Relaxed structures: In6N5As

One point defect at a time was put into In6N5As: N vacancy (site 3 of 3); In vacancy (site 1 of 4); H interstitial. The perfect cell has 36 atoms. Its lattice was held, and the atoms relaxed.

In6N5As (Cm), relaxed in r2SCAN:
{"group": "Cm", "cell": {"a": 6.323, "b": 11.017, "c": 6.31, "beta": 109.11}, "sites": [["As", "2a", 0.3786, 0.5, 0.6198], ["In", "2a", 0.0054, 0, 0.0433], ["In", "2a", 0.4569, 0, 0.4872], ["In", "4b", 0.0194, 0.1923, 0.4887], ["In", "4b", 0.4992, 0.1643, 0.9972], ["N", "2a", 0.3714, 0, 0.1229], ["N", "4b", 0.3739, 0.3255, 0.1245], ["N", "4b", 0.3764, 0.1646, 0.628]]}

In6N5As (Cm), relaxed in PBEsol:
{"group": "Cm", "cell": {"a": 6.304, "b": 10.989, "c": 6.291, "beta": 109.13}, "sites": [["As", "2a", 0.3787, 0.5, 0.6192], ["In", "2a", 0.0052, 0, 0.0436], ["In", "2a", 0.4564, 0, 0.4868], ["In", "4b", 0.0196, 0.1926, 0.4887], ["In", "4b", 0.4994, 0.1642, 0.9975], ["N", "2a", 0.3713, 0, 0.1224], ["N", "4b", 0.3738, 0.3255, 0.1244], ["N", "4b", 0.3765, 0.1645, 0.6284]]}

In6N5As (Cm), relaxed in r2SCAN+D4:
{"group": "Cm", "cell": {"a": 6.304, "b": 10.987, "c": 6.292, "beta": 109.1}, "sites": [["As", "2a", 0.3787, 0.5, 0.6197], ["In", "2a", 0.0052, 0, 0.0435], ["In", "2a", 0.4568, 0, 0.4871], ["In", "4b", 0.0196, 0.1924, 0.4886], ["In", "4b", 0.4992, 0.1643, 0.9972], ["N", "2a", 0.3713, 0, 0.1227], ["N", "4b", 0.3736, 0.3255, 0.1244], ["N", "4b", 0.3765, 0.1646, 0.6283]]}

A neutral N vacancy (site 3 of 3) in In6N5As (Cm), 36-atom cell, relaxed in r2SCAN:
35
Lattice="1.0744 -5.5085 5.9664 1.0744 5.5085 5.9664 -8.4097 0 5.9335" pbc="T T T"
As 0.189 0 2.371
In -4.059 0 3.001
N -1.09 -1.918 5.232
N -4.238 0 5.177
N -1.09 1.918 5.232
In -2.101 0 5.709
In -5.256 -1.828 5.957
In -5.256 1.828 5.957
In 0.939 -1.902 6.063
In 0.939 1.902 6.063
N -5.201 -1.848 8.136
N -5.201 1.848 8.136
N -2.053 -3.742 8.16
N 1.06 -1.841 8.234
As -2.104 0 8.233
N 1.06 1.841 8.234
N -2.053 3.742 8.16
In -0.106 -3.465 9.03
In -6.428 -3.384 8.984
In -3.234 -2.154 8.973
In 0.284 0 9.043
In -3.234 2.154 8.973
In -6.428 3.384 8.984
In -0.106 3.465 9.03
In -5.79 0 9.127
N -3.08 -1.954 11.143
N -3.08 1.954 11.143
N -6.302 -3.568 11.165
N 0.088 0 11.22
N -6.302 3.568 11.165
In -4.134 0 11.427
In -1.035 -1.787 11.933
In -1.035 1.787 11.933
As -4.284 0 13.994
In -6.195 0 17.679

A neutral N vacancy (site 3 of 3) in In6N5As (Cm), 36-atom cell, relaxed in PBEsol:
35
Lattice="1.0706 -5.4943 5.9476 1.0706 5.4943 5.9476 -8.3853 0 5.9158" pbc="T T T"
As 0.182 0 2.36
In -4.043 0 2.995
N -1.079 -1.915 5.215
N -4.216 0 5.162
N -1.079 1.915 5.215
In -2.085 0 5.692
In -5.232 -1.814 5.943
In -5.232 1.814 5.943
In 0.932 -1.966 6.044
In 0.932 1.966 6.044
N -2.051 -3.732 8.131
N -5.19 -1.83 8.116
N -5.19 1.83 8.116
N -2.051 3.732 8.131
N 1.058 -1.833 8.194
As -2.103 0 8.214
N 1.058 1.833 8.194
In -6.408 -3.372 8.95
In -6.408 3.372 8.95
In -0.111 -3.453 8.999
In -3.23 -2.152 8.951
In 0.284 0 9.014
In -3.23 2.152 8.951
In -0.111 3.453 8.999
In -5.793 0 9.125
N -6.266 -3.576 11.122
N -3.079 -1.945 11.115
N -3.079 1.945 11.115
N -6.266 3.576 11.122
N 0.088 0 11.186
In -4.138 0 11.4
In -1.039 -1.776 11.893
In -1.039 1.776 11.893
As -4.273 0 13.956
In -6.173 0 17.613

A neutral N vacancy (site 3 of 3) in In6N5As (Cm), 36-atom cell, relaxed in r2SCAN+D4:
35
Lattice="1.0717 -5.4935 5.9493 1.0717 5.4935 5.9493 -8.384 0 5.9157" pbc="T T T"
As 0.192 0 2.365
In -4.05 0 2.991
N -1.086 -1.91 5.215
N -4.23 0 5.162
N -1.086 1.91 5.215
In -2.096 0 5.69
In -5.243 -1.823 5.941
In -5.243 1.823 5.941
In 0.944 -1.87 6.04
In 0.944 1.87 6.04
N -2.047 -3.734 8.134
N -5.185 -1.842 8.113
N -5.185 1.842 8.113
N -2.047 3.734 8.134
N 1.057 -1.835 8.208
As -2.099 0 8.209
N 1.057 1.835 8.208
In -3.224 -2.15 8.948
In -3.224 2.15 8.948
In -0.105 -3.455 9.001
In -6.411 -3.372 8.96
In 0.284 0 9.019
In -6.411 3.372 8.96
In -0.105 3.455 9.001
In -5.771 0 9.107
N -6.284 -3.551 11.136
N -3.068 -1.95 11.112
N -3.068 1.95 11.112
N -6.284 3.551 11.136
N 0.09 0 11.189
In -4.115 0 11.396
In -1.026 -1.784 11.898
In -1.026 1.784 11.898
As -4.275 0 13.955
In -6.173 0 17.628

A neutral In vacancy (site 1 of 4) in In6N5As (Cm), 36-atom cell, relaxed in r2SCAN:
35
Lattice="1.0744 -5.5085 5.9664 1.0744 5.5085 5.9664 -8.4097 0 5.9335" pbc="T T T"
In -1.021 -1.8 3.055
In -3.951 0 3.106
In -1.021 1.8 3.055
N -1.017 -1.887 5.254
N -4.178 0 5.294
N -1.017 1.887 5.254
In -2.04 0 5.817
In -2.058 -3.665 6.007
As -8.37 0 5.993
In -2.058 3.665 6.007
In 1.042 -1.854 6.07
In -5.278 -1.772 6.066
In -5.278 1.772 6.066
In 1.042 1.854 6.07
N -1.993 -3.726 8.213
N -1.993 3.726 8.213
N 1.067 -1.924 8.258
N -5.338 -1.763 8.282
N -5.338 1.763 8.282
N 1.067 1.924 8.258
As -2.057 0 8.37
In -3.275 -2.135 9.044
In -6.447 0 9.017
In -3.275 2.135 9.044
In -6.441 -3.443 9.083
In 0.381 0 9.083
In -6.441 3.443 9.083
N -3.137 -1.949 11.229
N -6.347 0 11.218
N -3.137 1.949 11.229
N -6.406 -3.818 11.276
N 0.375 0 11.288
N -6.406 3.818 11.276
In -4.165 0 11.617
As -4.178 0 14.162

A neutral In vacancy (site 1 of 4) in In6N5As (Cm), 36-atom cell, relaxed in PBEsol:
35
Lattice="1.0706 -5.4943 5.9476 1.0706 5.4943 5.9476 -8.3853 0 5.9158" pbc="T T T"
In -1.023 -1.801 3.042
In -1.023 1.801 3.042
In -3.942 0 3.097
N -1.013 -1.88 5.234
N -1.013 1.88 5.234
N -4.167 0 5.28
In -2.034 0 5.799
In -2.053 -3.66 5.983
In -5.263 -1.771 6.045
In 1.041 -1.845 6.049
As -8.339 0 5.995
In -5.263 1.771 6.045
In 1.041 1.845 6.049
In -2.053 3.66 5.983
N -1.991 -3.717 8.183
N 1.062 -1.915 8.233
N 1.062 1.915 8.233
N -1.991 3.717 8.183
N -5.323 -1.759 8.254
N -5.323 1.759 8.254
As -2.051 0 8.351
In -3.268 -2.133 9.012
In -6.421 0 8.983
In -3.268 2.133 9.012
In -6.424 -3.433 9.061
In 0.382 0 9.065
In -6.424 3.433 9.061
N -3.126 -1.943 11.192
N -6.329 0 11.176
N -3.126 1.943 11.192
N -6.384 -3.8 11.25
N 0.362 0 11.267
N -6.384 3.8 11.25
In -4.151 0 11.572
As -4.172 0 14.113

A neutral In vacancy (site 1 of 4) in In6N5As (Cm), 36-atom cell, relaxed in r2SCAN+D4:
35
Lattice="1.0717 -5.4935 5.9493 1.0717 5.4935 5.9493 -8.384 0 5.9157" pbc="T T T"
In -1.013 -1.786 3.043
In -1.013 1.786 3.043
In -3.939 0 3.096
N -1.013 -1.882 5.237
N -1.013 1.882 5.237
N -4.166 0 5.28
In -2.032 0 5.802
In -2.051 -3.657 5.986
In -5.262 -1.767 6.049
As -8.343 0 5.982
In -5.262 1.767 6.049
In -2.051 3.657 5.986
In 1.039 -1.848 6.054
In 1.039 1.848 6.054
N -1.984 -3.717 8.186
N 1.064 -1.921 8.236
N 1.064 1.921 8.236
N -1.984 3.717 8.186
N -5.323 -1.756 8.259
As -2.05 0 8.35
N -5.323 1.756 8.259
In -3.265 -2.133 9.015
In -6.44 0 8.987
In -3.265 2.133 9.015
In -6.42 -3.434 9.06
In 0.383 0 9.058
In -6.42 3.434 9.06
N -6.385 -3.809 11.247
N -3.126 -1.945 11.196
N -6.329 0 11.185
N -3.126 1.945 11.196
N -6.385 3.809 11.247
N 0.374 0 11.259
In -4.152 0 11.576
As -4.165 0 14.117

A neutral H interstitial in In6N5As (Cm), 36-atom cell, relaxed in r2SCAN:
37
Lattice="1.0744 -5.5085 5.9664 1.0744 5.5085 5.9664 -8.4097 0 5.9335" pbc="T T T"
As -0.098 -0.008 2.252
In -3.958 -0.008 3.075
N -1.02 -1.931 5.233
N -4.194 -0.008 5.229
N -1.046 1.907 5.29
In -2.056 -0.019 5.74
In -5.336 -1.746 5.965
In 1.055 1.812 5.996
In -1.555 -3.757 6.217
N -5.361 1.81 8.087
N -5.266 -1.802 8.152
N 1.057 -1.804 8.185
N 1.067 1.825 8.187
N -2.111 3.696 8.172
N -2.04 -3.685 8.281
As -2.124 0.022 8.263
In -3.403 2.136 8.825
In -6.457 -3.382 8.98
In -3.3 -2.099 8.988
In -6.113 0.004 8.979
In 0.276 0.014 9.017
In -6.452 3.427 8.966
In -0.159 3.363 9.027
In -0.061 -3.374 9.128
N -3.501 1.94 10.999
N -6.308 -3.585 11.142
N -6.31 3.574 11.138
N -3.136 -1.932 11.159
N 0.098 -0.053 11.19
N -6.311 0.007 11.15
H -2.49 1.93 11.161
In -4.198 -0.066 11.632
In -4.216 -3.705 11.873
In -7.306 -1.783 11.916
In -1.045 -1.812 11.943
As -4.18 0.029 14.153
In -6.153 -0.03 17.588

A neutral H interstitial in In6N5As (Cm), 36-atom cell, relaxed in PBEsol:
37
Lattice="1.0706 -5.4943 5.9476 1.0706 5.4943 5.9476 -8.3853 0 5.9158" pbc="T T T"
As -0.111 -0.008 2.245
In -3.943 -0.008 3.07
N -1.018 -1.928 5.217
N -4.182 -0.008 5.217
N -1.044 1.9 5.278
In -2.05 -0.021 5.724
In -5.319 -1.744 5.944
In 1.051 1.806 5.975
In -1.536 -3.752 6.206
N -5.254 -1.795 8.124
N -5.353 1.802 8.058
N -2.108 3.687 8.145
N 1.052 -1.796 8.156
As -2.122 0.027 8.243
N 1.064 1.82 8.158
N -2.036 -3.675 8.259
In -3.403 2.136 8.799
In -6.436 3.418 8.937
In -6.439 -3.371 8.952
In -3.294 -2.094 8.96
In -6.103 0.002 8.951
In 0.276 0.016 8.99
In -0.164 3.348 9.001
In -0.062 -3.359 9.104
N -3.486 1.935 10.965
N -6.29 -3.576 11.107
N -3.128 -1.927 11.125
N -6.294 0.007 11.117
H -2.463 1.928 11.123
N -6.291 3.562 11.103
N 0.097 -0.058 11.156
In -4.182 -0.062 11.592
In -4.204 -3.696 11.833
In -7.285 -1.779 11.877
In -1.044 -1.808 11.906
As -4.169 0.03 14.111
In -6.132 -0.031 17.53

A neutral H interstitial in In6N5As (Cm), 36-atom cell, relaxed in r2SCAN+D4:
37
Lattice="1.0717 -5.4935 5.9493 1.0717 5.4935 5.9493 -8.384 0 5.9157" pbc="T T T"
As -0.101 -0.009 2.247
In -3.946 -0.007 3.067
N -1.017 -1.926 5.219
N -4.18 -0.008 5.216
N -1.041 1.901 5.277
In -2.048 -0.019 5.723
In -5.317 -1.742 5.948
In 1.054 1.806 5.979
In -1.554 -3.749 6.199
N -5.251 -1.797 8.127
N -5.347 1.804 8.061
N -2.105 3.687 8.147
N 1.053 -1.8 8.16
As -2.12 0.024 8.241
N 1.064 1.82 8.163
N -2.035 -3.675 8.257
In -3.396 2.133 8.799
In -6.434 3.417 8.94
In -6.438 -3.372 8.954
In -3.291 -2.095 8.962
In -6.095 0.004 8.954
In 0.276 0.014 8.992
In -0.161 3.352 9.003
In -0.062 -3.364 9.103
N -3.482 1.936 10.969
N -6.288 -3.575 11.11
N -3.124 -1.928 11.128
N -6.289 0.007 11.119
H -2.469 1.929 11.119
N -6.288 3.563 11.106
N 0.098 -0.054 11.158
In -4.178 -0.065 11.597
In -4.203 -3.696 11.838
In -7.283 -1.778 11.881
In -1.04 -1.807 11.909
As -4.167 0.029 14.113
In -6.132 -0.031 17.536
